Relaxed structures: Ga6PAs5

One point defect at a time was put into Ga6PAs5: P-on-Ga antisite (site 1 of 4); Ga vacancy (site 3 of 4); P-on-As antisite (site 1 of 3). The perfect cell has 24 atoms. Its lattice was held, and the atoms relaxed.

Ga6PAs5 (R3), relaxed in r2SCAN:
{"group": "R3", "cell": {"a": 6.872, "c": 19.634}, "sites": [["As", "3a", 0, 0, 0.5429], ["As", "3a", 0, 0, 0.8741], ["As", "9b", 0.0001, 0.6646, 0.7088], ["Ga", "3a", 0, 0, 0.3307], ["Ga", "3a", 0, 0, 0.668], ["Ga", "3a", 0, 0, 0.9988], ["Ga", "9b", 0.0018, 0.6758, 0.1675], ["P", "3a", 0, 0, 0.2088]]}

A neutral P-on-Ga antisite (site 1 of 4) in Ga6PAs5 (R3), 24-atom cell, relaxed in r2SCAN:
24
Lattice="-6.8718 0 0 -3.4359 5.9512 0 3.4359 1.9837 -13.089" pbc="T T T"
Ga 0 3.967 -13.057
Ga -3.436 1.984 -13.047
P 0 3.967 -10.664
As -3.436 5.951 -10.662
As -3.436 1.984 -10.602
Ga 1.095 2.031 -9.853
Ga -2.224 3.987 -9.853
Ga -5.743 5.884 -9.853
As 1.082 1.986 -7.401
As -2.257 4.021 -7.401
As -5.696 5.895 -7.401
P -3.436 1.984 -6.584
Ga -6.872 3.967 -6.503
Ga -3.436 5.951 -6.479
As -6.872 3.967 -4.068
P -3.436 5.951 -4.099
As -3.436 1.984 -4.034
Ga -5.758 1.928 -3.275
Ga -2.323 4.023 -3.275
Ga -5.662 5.952 -3.275
As -5.728 1.969 -0.82
As -2.303 3.977 -0.82
As -5.713 5.957 -0.82
Ga -6.872 3.967 -0.023

A neutral P-on-Ga antisite (site 1 of 4) in Ga6PAs5 (R3), 24-atom cell, relaxed in PBEsol:
24
Lattice="-6.8607 0 0 -3.4304 5.9416 0 3.4304 1.9805 -13.0612" pbc="T T T"
Ga -3.43 1.981 -13.02
Ga 0 3.961 -13.024
As -3.43 1.981 -10.578
P 0 3.961 -10.636
As -3.43 5.942 -10.638
Ga 1.094 2.029 -9.832
Ga -2.22 3.98 -9.832
Ga -5.735 5.874 -9.832
As 1.093 1.982 -7.38
As -2.26 4.004 -7.38
As -5.694 5.897 -7.38
P -3.43 1.981 -6.575
Ga -6.861 3.961 -6.483
Ga -3.43 5.942 -6.46
As -3.43 1.981 -4.052
As -6.861 3.961 -4.052
P -3.43 5.942 -4.088
Ga -5.747 1.922 -3.272
Ga -2.323 4.016 -3.272
Ga -5.651 5.945 -3.272
As -5.715 1.965 -0.821
As -2.302 3.967 -0.821
As -5.704 5.951 -0.821
Ga -6.861 3.961 -0.028

A neutral Ga vacancy (site 3 of 4) in Ga6PAs5 (R3), 24-atom cell, relaxed in r2SCAN:
23
Lattice="-6.8718 0 0 -3.4359 5.9512 0 3.4359 1.9837 -13.089" pbc="T T T"
P 0 3.967 -10.734
As -3.436 5.951 -10.675
As -3.436 1.984 -10.64
Ga 1.083 2.072 -9.879
Ga -2.184 3.977 -9.879
Ga -5.772 5.854 -9.879
As 1.127 1.985 -7.384
As -2.281 3.983 -7.384
As -5.718 5.935 -7.384
Ga -3.436 1.984 -6.576
Ga -6.872 3.967 -6.504
Ga -3.436 5.951 -6.473
As -3.436 1.984 -4.127
P -3.436 5.951 -4.075
As -6.872 3.967 -4.047
Ga -5.739 1.926 -3.224
Ga -2.335 4.007 -3.224
Ga -5.67 5.969 -3.224
As -2.382 0.187 -0.782
As -5.518 1.969 -0.782
As -2.407 3.794 -0.782
Ga -6.872 3.967 -0.064
Ga -3.436 5.951 -0.026

A neutral Ga vacancy (site 3 of 4) in Ga6PAs5 (R3), 24-atom cell, relaxed in PBEsol:
23
Lattice="-6.8607 0 0 -3.4304 5.9416 0 3.4304 1.9805 -13.0612" pbc="T T T"
P 0 3.961 -10.801
As -3.43 5.942 -10.661
As -3.43 1.981 -10.618
Ga 1.071 2.083 -9.873
Ga -2.162 3.973 -9.873
Ga -5.77 5.827 -9.873
As 1.118 1.985 -7.377
As -2.271 3.981 -7.377
As -5.708 5.917 -7.377
Ga -3.43 1.981 -6.58
Ga -6.861 3.961 -6.47
Ga -3.43 5.942 -6.45
As -3.43 1.981 -4.129
P -3.43 5.942 -4.05
As -6.861 3.961 -4.01
Ga -5.719 1.918 -3.196
Ga -2.34 3.994 -3.196
Ga -5.662 5.971 -3.196
As -2.413 0.251 -0.751
As -5.437 1.965 -0.751
As -2.441 3.726 -0.751
Ga -6.861 3.961 -0.083
Ga -3.43 5.942 -0.037

A neutral P-on-As antisite (site 1 of 3) in Ga6PAs5 (R3), 24-atom cell, relaxed in r2SCAN:
24
Lattice="-6.8718 0 0 -3.4359 5.9512 0 3.4359 1.9837 -13.089" pbc="T T T"
Ga -3.436 1.984 -13.003
Ga 0 3.967 -13.039
As -3.436 5.951 -10.654
P -3.436 1.984 -10.621
P 0 3.967 -10.645
Ga 1.167 2.029 -9.855
Ga -2.262 3.926 -9.855
Ga -5.777 5.947 -9.855
As 1.143 1.986 -7.385
As -2.287 3.968 -7.385
As -5.728 5.948 -7.385
Ga -3.436 1.984 -6.551
Ga -6.872 3.967 -6.535
Ga -3.436 5.951 -6.517
As -3.436 1.984 -4.095
As -6.872 3.967 -4.077
P -3.436 5.951 -4.115
Ga -5.753 1.924 -3.281
Ga -2.329 4.02 -3.281
Ga -5.662 5.958 -3.281
As -5.727 1.962 -0.813
As -2.309 3.979 -0.813
As -5.707 5.961 -0.813
Ga -6.872 3.967 -0.02

A neutral P-on-As antisite (site 1 of 3) in Ga6PAs5 (R3), 24-atom cell, relaxed in PBEsol:
24
Lattice="-6.8607 0 0 -3.4304 5.9416 0 3.4304 1.9805 -13.0612" pbc="T T T"
Ga -3.43 1.981 -12.969
Ga 0 3.961 -13.01
P -3.43 1.981 -10.594
P 0 3.961 -10.622
As -3.43 5.942 -10.632
Ga 1.165 2.028 -9.836
Ga -2.257 3.919 -9.836
Ga -5.769 5.937 -9.836
As 1.14 1.983 -7.37
As -2.283 3.962 -7.37
As -5.718 5.937 -7.37
Ga -3.43 1.981 -6.539
Ga -6.861 3.961 -6.519
Ga -3.43 5.942 -6.504
As -3.43 1.981 -4.087
As -6.861 3.961 -4.064
P -3.43 5.942 -4.109
Ga -5.745 1.918 -3.275
Ga -2.328 4.016 -3.275
Ga -5.649 5.949 -3.275
As -5.718 1.957 -0.811
As -2.307 3.973 -0.811
As -5.697 5.953 -0.811
Ga -6.861 3.961 -0.024
